Relaxed structures: Y3Au7Ga4

In Y3Au7Ga4, one Ga atom in 8 (5-fold site) was replaced by Al, Si or Hg. All runs used one cell of 28 atoms, in which the atoms and the lattice relaxed.

Y3Au7Ga4 (P-1), relaxed in r2SCAN+D3(BJ):
{"group": "P-1", "cell": {"a": 4.318, "b": 8.328, "c": 8.475, "alpha": 104.85, "beta": 104.72, "gamma": 105.02}, "sites": [["Au", "1h", 0.5, 0.5, 0.5], ["Au", "2i", 0.231, 0.7315, 0.7309], ["Au", "2i", 0.2616, 0.1203, 0.4023], ["Au", "2i", 0.3581, 0.6725, 0.0443], ["Ga", "2i", 0.284, 0.408, 0.1599], ["Ga", "2i", 0.3715, 0.0476, 0.6959], ["Y", "1a", 0, 0, 0], ["Y", "2i", 0.0067, 0.6883, 0.3251]]}

Y3Au7Ga4 (P-1), relaxed in HSE06:
{"group": "P-1", "cell": {"a": 4.36, "b": 8.39, "c": 8.54, "alpha": 105.11, "beta": 104.79, "gamma": 105.03}, "sites": [["Au", "1h", 0.5, 0.5, 0.5], ["Au", "2i", 0.23, 0.7302, 0.7298], ["Au", "2i", 0.2609, 0.1204, 0.4009], ["Au", "2i", 0.3558, 0.6698, 0.0423], ["Ga", "2i", 0.2859, 0.4093, 0.1625], ["Ga", "2i", 0.3712, 0.0472, 0.6957], ["Y", "1a", 0, 0, 0], ["Y", "2i", 0.0077, 0.6902, 0.325]]}

Al substituting for Ga (5-fold site) in Y3Au7Ga4 (P-1), 1 in 8, relaxed in r2SCAN:
28
Lattice="8.1097 2.1718 -0.0619 -2.8344 2.1759 -7.694 -0.0005 8.6891 -0.0039" pbc="T T T"
Y 5.256 8.694 -7.751
Y -2.813 10.858 -7.696
Au -0.092 4.338 -7.351
Au -0.118 8.705 -7.355
Ga 2.413 4.327 -6.533
Ga 2.396 8.714 -6.543
Au 3.838 6.516 -5.657
Au 3.821 10.862 -5.636
Ga -1.608 4.363 -5.332
Ga -1.619 8.674 -5.328
Y 0.599 2.174 -5.225
Y 0.627 6.521 -5.246
Au 5.436 4.348 -4.659
Au 5.397 8.686 -4.617
Au 2.636 4.345 -3.879
Au 2.626 8.693 -3.873
Au -0.154 4.345 -3.092
Au -0.157 8.694 -3.095
Y 4.642 2.2 -2.53
Y 4.652 6.491 -2.525
Al 6.918 8.69 -2.496
Ga 6.875 4.346 -2.398
Au 1.433 2.165 -2.101
Au 1.416 6.528 -2.114
Ga 2.835 4.348 -1.221
Ga 2.925 8.687 -1.215
Au 5.494 8.693 -0.472
Au 5.336 4.341 -0.391

Al substituting for Ga (5-fold site) in Y3Au7Ga4 (P-1), 1 in 8, relaxed in PBEsol:
28
Lattice="8.0254 2.1595 -0.0335 -2.8311 2.1619 -7.6435 -0.0006 8.6402 -0.0019" pbc="T T T"
Y 5.176 8.636 -7.669
Y -2.806 10.8 -7.642
Au -0.111 4.318 -7.315
Au -0.13 8.65 -7.319
Ga 2.362 4.303 -6.471
Ga 2.348 8.66 -6.472
Au 3.76 6.478 -5.566
Au 3.75 10.801 -5.552
Ga -1.605 4.336 -5.297
Ga -1.614 8.626 -5.296
Y 0.566 2.16 -5.184
Y 0.591 6.483 -5.2
Au 5.351 4.322 -4.596
Au 5.317 8.637 -4.557
Au 2.596 4.319 -3.842
Au 2.586 8.643 -3.834
Au -0.146 4.32 -3.075
Au -0.156 8.643 -3.077
Y 4.597 2.189 -2.494
Y 4.603 6.452 -2.491
Ga 6.794 4.322 -2.352
Al 6.831 8.639 -2.436
Au 1.431 2.152 -2.113
Au 1.413 6.492 -2.118
Ga 2.804 4.324 -1.21
Ga 2.89 8.639 -1.202
Au 5.409 8.641 -0.418
Au 5.273 4.319 -0.348

Al substituting for Ga (5-fold site) in Y3Au7Ga4 (P-1), 1 in 8, relaxed in HSE06:
28
Lattice="8.1179 2.1831 -0.0231 -2.873 2.1823 -7.7094 0.0016 8.7262 -0.0015" pbc="T T T"
Y 5.225 8.725 -7.722
Y -2.844 10.903 -7.706
Au -0.098 4.362 -7.379
Au -0.124 8.736 -7.38
Ga 2.389 4.347 -6.499
Ga 2.371 8.748 -6.506
Au 3.811 6.545 -5.628
Au 3.804 10.908 -5.613
Ga -1.629 4.378 -5.345
Ga -1.637 8.71 -5.336
Y 0.56 2.182 -5.226
Y 0.587 6.547 -5.241
Au 5.42 4.368 -4.64
Au 5.384 8.722 -4.6
Au 2.622 4.36 -3.869
Au 2.614 8.732 -3.863
Au -0.166 4.367 -3.08
Au -0.168 8.726 -3.083
Y 4.652 2.212 -2.508
Y 4.664 6.517 -2.502
Al 6.907 8.729 -2.451
Ga 6.872 4.366 -2.359
Au 1.433 2.173 -2.109
Au 1.412 6.555 -2.114
Ga 2.827 4.368 -1.236
Ga 2.919 8.724 -1.228
Au 5.461 8.73 -0.417
Au 5.31 4.361 -0.342

Si substituting for Ga (5-fold site) in Y3Au7Ga4 (P-1), 1 in 8, relaxed in r2SCAN:
28
Lattice="8.0522 2.1711 -0.0775 -2.7979 2.1712 -7.7133 0.0019 8.6775 -0.0028" pbc="T T T"
Y 5.229 8.68 -7.766
Au -0.066 4.339 -7.402
Au -0.083 8.681 -7.401
Ga 2.424 4.33 -6.554
Ga 2.39 8.694 -6.545
Au 3.817 6.545 -5.666
Au 3.789 10.815 -5.597
Ga -1.588 4.324 -5.398
Ga -1.6 8.694 -5.402
Y 0.615 6.507 -5.267
Y 0.604 2.175 -5.225
Au 5.382 4.343 -4.695
Au 5.476 8.677 -4.624
Au 2.609 4.346 -3.899
Au 2.624 8.671 -3.874
Au -0.194 4.375 -3.101
Au -0.201 8.646 -3.114
Y 4.645 6.524 -2.554
Y 4.657 10.833 -2.542
Ga 6.828 4.345 -2.448
Si 6.86 8.678 -2.435
Au 1.41 2.164 -2.13
Au 1.415 6.517 -2.125
Ga 2.832 4.338 -1.254
Ga 2.893 8.677 -1.226
Au 5.329 4.342 -0.415
Au 5.482 8.678 -0.43
Y 0.01 8.68 -0.022

Si substituting for Ga (5-fold site) in Y3Au7Ga4 (P-1), 1 in 8, relaxed in PBEsol:
28
Lattice="7.9663 2.1565 -0.0471 -2.7967 2.1565 -7.6666 0.0007 8.6232 -0.001" pbc="T T T"
Y 5.145 8.623 -7.689
Au -0.078 4.316 -7.369
Au -0.095 8.623 -7.367
Ga 2.375 4.3 -6.486
Ga 2.34 8.637 -6.473
Au 3.741 6.497 -5.583
Au 3.719 10.751 -5.527
Ga -1.586 4.3 -5.369
Ga -1.598 8.636 -5.372
Y 0.57 2.16 -5.188
Y 0.582 6.465 -5.221
Au 5.302 4.314 -4.628
Au 5.377 8.621 -4.557
Au 2.566 4.316 -3.86
Au 2.579 8.617 -3.835
Au -0.192 4.346 -3.083
Au -0.201 8.592 -3.097
Y 4.593 6.478 -2.518
Y 4.603 10.768 -2.507
Ga 6.742 4.316 -2.39
Si 6.769 8.622 -2.392
Au 1.405 2.147 -2.137
Au 1.404 6.478 -2.125
Ga 2.795 4.311 -1.247
Ga 2.86 8.624 -1.212
Au 5.251 4.314 -0.365
Au 5.402 8.621 -0.389
Y 0.013 8.625 -0.02

Si substituting for Ga (5-fold site) in Y3Au7Ga4 (P-1), 1 in 8, relaxed in HSE06:
28
Lattice="8.0581 2.1821 -0.0261 -2.8482 2.1781 -7.7254 0.0037 8.7147 -0.0007" pbc="T T T"
Y 5.184 8.716 -7.726
Au -0.072 4.358 -7.424
Au -0.073 8.714 -7.421
Ga 2.388 4.352 -6.504
Ga 2.364 8.727 -6.484
Au 3.789 6.567 -5.634
Au 3.77 10.865 -5.577
Ga -1.616 4.338 -5.413
Ga -1.62 8.731 -5.418
Y 0.572 6.531 -5.251
Y 0.562 2.185 -5.216
Au 5.359 4.359 -4.665
Au 5.459 8.716 -4.597
Au 2.585 4.364 -3.879
Au 2.609 8.708 -3.852
Au -0.218 4.398 -3.086
Au -0.218 8.678 -3.1
Y 4.651 6.56 -2.526
Y 4.665 10.872 -2.511
Ga 6.815 4.363 -2.399
Si 6.834 8.717 -2.378
Au 1.399 2.176 -2.125
Au 1.396 6.541 -2.103
Ga 2.827 4.357 -1.266
Ga 2.863 8.716 -1.235
Au 5.297 4.365 -0.356
Au 5.422 8.716 -0.365
Y -0.002 8.715 -0.019

Hg substituting for Ga (5-fold site) in Y3Au7Ga4 (P-1), 1 in 8, relaxed in r2SCAN:
28
Lattice="8.2011 2.1632 -0.0406 -2.8888 2.1717 -7.7416 -0.0064 8.6765 -0.0005" pbc="T T T"
Y 5.309 4.366 -7.753
Y -2.79 6.555 -7.739
Au -0.053 4.341 -7.366
Au -0.082 8.661 -7.399
Ga 2.455 8.635 -6.553
Ga 2.434 4.363 -6.492
Au 3.925 10.871 -5.815
Au 3.94 6.479 -5.741
Ga -1.606 4.349 -5.356
Ga -1.605 8.672 -5.366
Y 0.636 2.168 -5.222
Y 0.594 6.505 -5.217
Au 5.494 4.325 -4.651
Au 5.442 8.683 -4.739
Au 2.689 8.652 -3.962
Au 2.685 4.327 -3.889
Au -0.102 4.284 -3.174
Au -0.059 8.741 -3.186
Y 4.674 6.488 -2.557
Y 4.643 10.855 -2.581
Ga 6.923 4.318 -2.41
Hg 6.877 8.695 -2.197
Au 1.507 6.472 -2.145
Au 1.367 2.207 -1.97
Ga 2.746 8.682 -1.36
Ga 2.932 4.321 -1.245
Au 5.417 4.313 -0.393
Au 5.008 8.667 -0.224

Hg substituting for Ga (5-fold site) in Y3Au7Ga4 (P-1), 1 in 8, relaxed in PBEsol:
28
Lattice="8.1108 2.1523 -0.0298 -2.8677 2.1642 -7.6617 -0.0092 8.6437 -0.0002" pbc="T T T"
Y 5.206 4.346 -7.666
Au -0.107 4.314 -7.311
Au -0.089 8.643 -7.337
Ga 2.42 8.609 -6.489
Ga 2.366 4.352 -6.433
Au 3.826 10.825 -5.677
Au 3.828 6.451 -5.582
Ga -1.619 4.332 -5.299
Ga -1.609 8.64 -5.319
Y 0.594 2.157 -5.175
Y 0.562 6.486 -5.176
Au 5.363 8.65 -4.669
Au 5.408 4.303 -4.589
Au 2.647 8.633 -3.904
Au 2.655 4.305 -3.837
Au -0.094 4.277 -3.154
Au -0.063 8.695 -3.153
Y 4.642 6.469 -2.507
Y 4.613 10.805 -2.527
Ga 6.867 4.302 -2.391
Au 1.518 6.44 -2.164
Hg 6.815 8.65 -2.164
Au 1.423 2.201 -2.06
Ga 2.703 8.645 -1.313
Ga 2.929 4.307 -1.2
Au 5.408 4.303 -0.366
Au 4.969 8.649 -0.207
Y 0.099 4.332 -0.012

Hg substituting for Ga (5-fold site) in Y3Au7Ga4 (P-1), 1 in 8, relaxed in r2SCAN+D3(BJ):
28
Lattice="8.1473 2.1521 -0.0442 -2.8671 2.164 -7.6855 -0.0089 8.6416 -0.0008" pbc="T T T"
Y 5.261 4.35 -7.7
Au -0.083 8.633 -7.35
Au -0.086 4.32 -7.322
Ga 2.402 4.349 -6.462
Ga 2.444 8.605 -6.519
Au 3.884 10.825 -5.758
Au 3.885 6.449 -5.651
Ga -1.611 4.331 -5.317
Ga -1.604 8.638 -5.336
Y 0.619 2.159 -5.194
Y 0.584 6.482 -5.196
Au 5.407 8.649 -4.698
Au 5.457 4.302 -4.614
Au 2.669 4.305 -3.862
Au 2.668 8.629 -3.931
Au -0.106 4.274 -3.16
Au -0.067 8.697 -3.167
Y 4.657 6.464 -2.527
Y 4.625 10.807 -2.549
Ga 6.898 4.299 -2.4
Au 1.514 6.439 -2.153
Hg 6.845 8.654 -2.168
Au 1.403 2.201 -2.025
Ga 2.713 8.644 -1.336
Ga 2.933 4.305 -1.216
Au 5.421 4.301 -0.389
Au 4.973 8.641 -0.225
Y 0.1 4.336 -0.004

Hg substituting for Ga (5-fold site) in Y3Au7Ga4 (P-1), 1 in 8, relaxed in HSE06:
28
Lattice="8.1988 2.1792 0.0014 -2.9273 2.1864 -7.7494 -0.0045 8.7335 -0.0017" pbc="T T T"
Y 5.269 4.374 -7.72
Au -0.06 4.372 -7.393
Au -0.088 8.725 -7.417
Ga 2.394 4.39 -6.452
Ga 2.417 8.703 -6.506
Au 3.886 6.521 -5.696
Au 3.873 10.944 -5.745
Ga -1.636 4.382 -5.373
Ga -1.638 8.724 -5.374
Y 0.578 2.178 -5.218
Y 0.549 6.552 -5.21
Au 5.404 8.737 -4.725
Au 5.474 4.36 -4.633
Au 2.672 4.363 -3.868
Au 2.661 8.718 -3.931
Au -0.101 4.308 -3.174
Au -0.08 8.798 -3.167
Y 4.656 10.935 -2.555
Y 4.675 6.527 -2.533
Ga 6.911 4.356 -2.36
Hg 6.864 8.74 -2.2
Au 1.493 6.527 -2.131
Au 1.374 2.21 -1.987
Ga 2.918 4.353 -1.253
Ga 2.775 8.742 -1.347
Au 5.378 4.351 -0.336
Au 5.035 8.73 -0.183
Y 0.086 4.402 -0.009
